Computed properties of Mn3Co2Te6 (R-3)

This crystal was modelled from Co5Te6 (R-3) by replacing 60% of the Co by Mn in an ordered pattern.

How was it computed?
Our DFT code relaxed the cell in PBEsol, with our DFT code's soft PAW datasets, plane waves to 420 eV, Gaussian smearing of 0.1 eV. A copy was also relaxed with the hybrid HSE06 (our DFT code).

Computing times, on virtual CPUs of a shared AMD EPYC server
Method | k-points | One run
PBEsol (our DFT code) | 6×6×6 | 2.1 min on 1 CPU
r2SCAN (our DFT code) | 6×6×6 | 91 s on 2 CPUs
TM (VASP) | 6×6×6 | not given
HSE06 (our DFT code) | 6×6×6 | 83 s on 16 CPUs
PBEsol+DMFT (w2dynamics) | 6×6×6 | not given
One run is the wall time to compute the 11-atom cell from scratch, at fixed geometry with those k-points, plus any analysis of its bands, orbitals and charges, which differs between methods. DMFT's k-points and times are for primitive cells, which can have fewer atoms, and one run covers its bands and all the iterations of its loop.

The formation energy's elemental references include antiferromagnetic fcc Mn. HSE06 tends to make a metal's bands too wide and its moments too large, so a GGA is often nearer to measurement. Bulk Mn3Co2Te6 was computed with parallel spins. At its relaxed geometry under PBEsol, the lower of two antiparallel starts ends about 25 meV per magnetic atom higher, and no other order was tried.

Where are the atoms?
The crystal is trigonal (R-3). Its primitive cell in fractional coordinates:
a, b, c = 6.822, 6.822, 6.822 Å; α, β, γ = 58.7°, 58.7°, 58.7°
Mn 0 0 0
Mn 0.3354 0.3354 0.3354
Mn 0.6646 0.6646 0.6646
Co 0.1684 0.1684 0.1684
Co 0.8316 0.8316 0.8316
Te 0.7565 0.0865 0.4218
Te 0.2435 0.9135 0.5782
Te 0.4218 0.7565 0.0865
Te 0.5782 0.2435 0.9135
Te 0.0865 0.4218 0.7565
Te 0.9135 0.5782 0.2435

What does the calculation predict?
Formation energy (eV/atom): PBEsol gives −0.101
Spin moment per atom (μB): PBEsol gives 0.81, HSE06 gives 1.38
Volume per atom (Å³): PBEsol gives 19.81
Bulk modulus (GPa): PBEsol gives 65

It has no band gap in PBEsol, and the states at the Fermi level are mainly Mn d and Co d. It has none in HSE06 either. The machine-learned potential PET-OMat-S disagrees on the volume per atom, giving 21.68 Å³. Local-orbital LDA in the program CP2K has no result, as it failed a test of convergence. Dynamical mean-field theory (PBEsol+DMFT in w2dynamics; U = 7.3 eV and J = 0.88 eV on Co d; U = 6 eV and J = 0.76 eV on Mn d; a static U of 2 eV on Te p) describes the paramagnet at 600 K. Such results depend on U and J, and some true Mott insulators stay metals. The paramagnet is a bad metal, in which d electrons of Mn scatter too strongly to form quasiparticles, so it has no mass enhancement. It has unscreened d moments of up to 3.3 μB.

What is known of its stability?
At 0 K, PBEsol finds no imaginary vibration at the zone centre. Its PBEsol energy of mixing from Co5Te6 and Mn5Te6 in the R-3 structure is +13 meV/atom.